Relaxed structures: Hf2ZrTiO8

Biaxial strain was applied to Hf2ZrTiO8 in the (001) plane. Positive strain is tensile. The atoms and the rest of the lattice relaxed, so that the only stress is the imposed one.

Hf2ZrTiO8 (P-4m2), +0.8% biaxial strain in the (001) plane, relaxed in LDA (VASP) (doubtful):
{"group": "P-4m2", "cell": {"a": 3.936, "c": 10.131}, "sites": [["Hf", "2g", 0, 0.5, 0.238], ["O", "2e", 0, 0, 0.1913], ["O", "2f", 0.5, 0.5, 0.2883], ["O", "2g", 0, 0.5, 0.0316], ["O", "2g", 0, 0.5, 0.4464], ["Ti", "1a", 0, 0, 0], ["Zr", "1c", 0.5, 0.5, 0.5]]}

Hf2ZrTiO8 (P-4m2), +1.6% biaxial strain in the (001) plane, relaxed in LDA (VASP) (doubtful):
{"group": "P-4m2", "cell": {"a": 3.968, "c": 10.033}, "sites": [["Hf", "2g", 0, 0.5, 0.2381], ["O", "2e", 0, 0, 0.1927], ["O", "2f", 0.5, 0.5, 0.2869], ["O", "2g", 0, 0.5, 0.0306], ["O", "2g", 0, 0.5, 0.4479], ["Ti", "1a", 0, 0, 0], ["Zr", "1c", 0.5, 0.5, 0.5]]}

Hf2ZrTiO8 (P-4m2), +2.4% biaxial strain in the (001) plane, relaxed in LDA (VASP) (doubtful):
{"group": "P-4m2", "cell": {"a": 3.999, "c": 9.94}, "sites": [["Hf", "2g", 0, 0.5, 0.2382], ["O", "2e", 0, 0, 0.194], ["O", "2f", 0.5, 0.5, 0.2857], ["O", "2g", 0, 0.5, 0.0296], ["O", "2g", 0, 0.5, 0.4494], ["Ti", "1a", 0, 0, 0], ["Zr", "1c", 0.5, 0.5, 0.5]]}

Hf2ZrTiO8 (P-4m2), +2.4% biaxial strain in the (001) plane, other dimensions held, relaxed in LDA (VASP) (doubtful):
{"group": "P-4m2", "cell": {"a": 3.999, "c": 10.236}, "sites": [["Hf", "2g", 0, 0.5, 0.2385], ["O", "2e", 0, 0, 0.1906], ["O", "2f", 0.5, 0.5, 0.289], ["O", "2g", 0, 0.5, 0.034], ["O", "2g", 0, 0.5, 0.4463], ["Ti", "1a", 0, 0, 0], ["Zr", "1c", 0.5, 0.5, 0.5]]}
